Relaxed structures: GaAlNP

In GaAlNP, every P atom was replaced by As or Sb. Each began in the structure of GaAlNP, and the atoms and the lattice relaxed within its symmetry.

GaAlNP (Pmn21), relaxed in PBEsol+D4 (our DFT code):
{"group": "Pmn2_1", "cell": {"a": 3.447, "b": 6.143, "c": 5.615}, "sites": [["Al", "2a", 0, 0.1273, 0.9606], ["Ga", "2a", 0, 0.449, 0.5323], ["N", "2a", 0, 0.4271, 0.8875], ["P", "2a", 0, 0.102, 0.3695]]}

GaAlNP (Pmn21), relaxed in HSE06 (our DFT code):
{"group": "Pmn2_1", "cell": {"a": 3.481, "b": 6.155, "c": 5.67}, "sites": [["Al", "2a", 0, 0.1275, 0.963], ["Ga", "2a", 0, 0.4466, 0.5315], ["N", "2a", 0, 0.4259, 0.8872], ["P", "2a", 0, 0.0985, 0.3683]]}

GaAlNAs (Pmn21), relaxed in PBEsol+D4 (our DFT code):
{"group": "Pmn2_1", "cell": {"a": 3.489, "b": 6.326, "c": 5.688}, "sites": [["Al", "2a", 0, 0.1381, 0.9522], ["As", "2a", 0, 0.1055, 0.3697], ["Ga", "2a", 0, 0.4562, 0.5386], ["N", "2a", 0, 0.4306, 0.8896]]}

GaAlNAs (Pmn21), relaxed in r2SCAN (our DFT code):
{"group": "Pmn2_1", "cell": {"a": 3.545, "b": 6.302, "c": 5.785}, "sites": [["Al", "2a", 0, 0.137, 0.9584], ["As", "2a", 0, 0.1, 0.3675], ["Ga", "2a", 0, 0.4507, 0.5364], ["N", "2a", 0, 0.4289, 0.8877]]}

GaAlNAs (Pmn21), relaxed in HSE06 (our DFT code):
{"group": "Pmn2_1", "cell": {"a": 3.545, "b": 6.305, "c": 5.763}, "sites": [["Al", "2a", 0, 0.1366, 0.9562], ["As", "2a", 0, 0.1004, 0.3677], ["Ga", "2a", 0, 0.4517, 0.5375], ["N", "2a", 0, 0.4292, 0.8886]]}

GaAlNSb (Pmn21), unstable to distortion according to a learned potential, relaxed in PBEsol+D4 (our DFT code):
{"group": "Pmn2_1", "cell": {"a": 3.096, "b": 8.194, "c": 5.39}, "sites": [["Al", "2a", 0, 0.1996, 0.9196], ["Ga", "2a", 0, 0.4587, 0.5254], ["N", "2a", 0, 0.4314, 0.8904], ["Sb", "2a", 0, 0.1412, 0.4146]]}

GaAlNSb (Pmn21), unstable to distortion according to a learned potential, relaxed in r2SCAN (our DFT code) (doubtful: it relaxed to a cell whose proportions differ from the given one's by over 8%):
{"group": "Pmn2_1", "cell": {"a": 3.155, "b": 9.416, "c": 5.216}, "sites": [["Al", "2a", 0, 0.2577, 0.9366], ["Ga", "2a", 0, 0.4462, 0.502], ["N", "2a", 0, 0.4548, 0.8807], ["Sb", "2a", 0, 0.1603, 0.4307]]}

GaAlNSb (Pmn21), unstable to distortion according to a learned potential, relaxed in HSE06 (our DFT code):
{"group": "Pmn2_1", "cell": {"a": 3.117, "b": 9.163, "c": 5.288}, "sites": [["Al", "2a", 0, 0.2486, 0.9344], ["Ga", "2a", 0, 0.4469, 0.5062], ["N", "2a", 0, 0.4515, 0.8804], ["Sb", "2a", 0, 0.1536, 0.4291]]}

GaAlNAs (Pmn21), held on the lattice of GaAlNP, relaxed in PBEsol (VASP):
{"group": "Pmn2_1", "cell": {"a": 3.472, "b": 6.168, "c": 5.656}, "sites": [["Al", "2a", 0, 0.1368, 0.9508], ["As", "2a", 0, 0.1069, 0.368], ["Ga", "2a", 0, 0.4588, 0.5411], ["N", "2a", 0, 0.4335, 0.8901]]}

GaAlNAs (Pmn21), held on the lattice of GaAlNP, relaxed in PBEsol+D4 (our DFT code):
{"group": "Pmn2_1", "cell": {"a": 3.447, "b": 6.144, "c": 5.615}, "sites": [["Al", "2a", 0, 0.1358, 0.9494], ["As", "2a", 0, 0.1086, 0.3682], ["Ga", "2a", 0, 0.4603, 0.5417], ["N", "2a", 0, 0.4332, 0.8907]]}

GaAlNAs (Pmn21), held on the lattice of GaAlNP, relaxed in r2SCAN (our DFT code):
{"group": "Pmn2_1", "cell": {"a": 3.485, "b": 6.15, "c": 5.687}, "sites": [["Al", "2a", 0, 0.1358, 0.9558], ["As", "2a", 0, 0.1027, 0.3671], ["Ga", "2a", 0, 0.454, 0.5385], ["N", "2a", 0, 0.4316, 0.8886]]}

GaAlNAs (Pmn21), held on the lattice of GaAlNP, relaxed in HSE06 (our DFT code):
{"group": "Pmn2_1", "cell": {"a": 3.481, "b": 6.155, "c": 5.67}, "sites": [["Al", "2a", 0, 0.1354, 0.9535], ["As", "2a", 0, 0.1036, 0.3672], ["Ga", "2a", 0, 0.4554, 0.5397], ["N", "2a", 0, 0.4316, 0.8896]]}
